Crystal record: Ti4Co7Al6 (Im-3m)

This crystal was modelled from Ti4Co7Ge6 (Im-3m) by replacing Ge by Al.

GPAW relaxed the cell in PBEsol, with GPAW's PBE PAW data sets, plane waves to 650 eV, Gaussian smearing of 0.1 eV. A copy was also relaxed with the machine-learned potential MACE-MPA-0.

Computing times, on virtual CPUs of a shared server
Method | k-points | One run
PBEsol (GPAW) | 6×6×6 | 4.3 min on 8 CPUs
MACE-MPA-0 | n/a | under 1 s on 1 CPU
One run is the wall time to compute the 17-atom cell from scratch, at fixed geometry with those k-points, plus any analysis of its bands, orbitals and charges, which differs between methods.

The density of states is a broadened average over interpolated bands, and can be 20% or more from the value at the Fermi level itself. The orbitals' densities at the program's own Fermi level add up to more than the PBEsol density of states. Two such values in three are over 10% too low, and some by half. The spins were started parallel, and another order may lie lower. A review of the runs doubts the density of states, as the average over energy may be centred away from the program's own Fermi level.

Formation energy (eV/atom): PBEsol gives −0.373, MACE-MPA-0 gives −0.360
Spin moment per atom (μB): PBEsol gives 0.14
Volume per atom (Å³): PBEsol gives 12.95, MACE-MPA-0 gives 13.45
Bulk modulus (GPa): MACE-MPA-0 gives 157
Density of states within 0.4 eV of E_F (states/eV per atom): PBEsol gives 0.97

It has no band gap in PBEsol, and the states at the Fermi level are mainly Co d and Ti d.

At 0 K, MACE-MPA-0 finds no imaginary vibration at the zone centre.

The crystal is cubic (Im-3m). Its primitive cell in fractional coordinates:
a, b, c = 6.588, 6.588, 6.588 Å; α, β, γ = 109.47°, 109.47°, 109.47°
Ti 0.5 0 0
Ti 0 0 0.5
Ti 0 0.5 0
Ti 0.5 0.5 0.5
Co 0 0 0
Co 0.25 0.5 0.75
Co 0.75 0.5 0.25
Co 0.75 0.25 0.5
Co 0.25 0.75 0.5
Co 0.5 0.75 0.25
Co 0.5 0.25 0.75
Al 0.3055 0 0.3055
Al 0.6945 0 0.6945
Al 0.3055 0.3055 0
Al 0.6945 0.6945 0
Al 0 0.3055 0.3055
Al 0 0.6945 0.6945